AgMnInF6 (P321)

The starting structure is that of LiZnInF6 (P321), with Zn replaced by Mn, and Li replaced by Ag.

VASP relaxed the atoms and the lattice in PBE+U, with PBE PAW potentials (F, Mn_pv, Ag, In_d), a 520 eV cutoff, Gaussian smearing of 0.05 eV, U = 3.9 eV on Mn d and 3×3×5 k-points along the computed cell's own vectors. r2SCAN was run once at that geometry, with no U, from the same starting spins. The spins are collinear and spin–orbit coupling is left out, so no moment has an orbital part. An atom's moment is the part within a sphere round it, so the atoms' moments needn't add up to the cell's. In a test, such moments on V to Ni lay typically 0.2 to 0.4 μB from measured ordered moments. In a test, a search of spin orders like the one below ended with antiparallel spins for three in four known antiferromagnets, and with parallel ones for seven in eight ferromagnets.

Computing times, on virtual CPUs of a shared server
Method | k-points | Work | Runs | Total CPU time
PBE+U (VASP) | 3×3×5 | 1 cell of 27 atoms, relaxed | 3 | 2.4 h
r2SCAN (VASP) | 3×3×5 | 1 cell of 27 atoms, fixed geometry | 1 | 92 min
A total includes any relaxation, mostly from another method's geometry, and further runs for band edges, spin states, other properties or references, whose cells and meshes can differ.

The PBE+U formation energy is against the pure elements, each relaxed by the same method but with no U on Mn. It includes the fitted corrections of Wang et al. (2021) that the Materials Project uses: −0.462 eV for each F and −1.668 eV for each Mn. In a test on known compounds, such values lay typically 0.05 eV per atom from measured enthalpies, and over 0.18 in one case of ten. It doesn't show whether the crystal is stable against other compounds.

The crystal is trigonal, P321 (No. 150), with a = 9.666 Å, c = 5.119 Å. These and the sites are of the conventional cell, and the computed one has 27 atoms.

Element | Site | Position | Spin moment in PBE+U (μB) | Spin moment in r2SCAN (μB)
F | 6g | 0.1265, 0.5621, 0.2566 | 0.02 | 0.02
F | 6g | 0.0796, 0.2141, 0.2141 | 0.01 | 0.02
F | 6g | 0.4640, 0.2032, 0.2591 | 0.02 | 0.02
Mn | 3e | 0, 0.3619, 0 | 4.68 | 4.63
Ag | 3f | 0, 0.6997, 1/2 | 0.00 | 0.01
In | 1a | 0, 0, 0 | 0.01 | 0.01
In | 2d | 1/3, 2/3, 0.4981 | 0.02 | 0.02

Net spin moment of the 27-atom cell: PBE+U gives 15.00 μB, r2SCAN gives 14.99 μB
Formation energy: PBE+U gives −2.514 eV/atom
Volume: PBE+U gives 15.34 Å³ per atom

In PBE+U the state given has parallel spins, and a gap at the computed k-points. Its spins started with sizes of 5 μB on Mn. The crystal was first relaxed from a start with parallel spins, and one other pattern of signs was then tried at that geometry. The first state is the one given. The other had antiparallel spins that don't cancel, with a net moment of 5.00 μB for this cell, and lay within 1 meV per atom of Mn of it, above or below. So small a difference leaves the true order open. The relaxation kept the symmetry of the atoms and their starting spins. Any distortions of under 0.02 Å were then averaged out.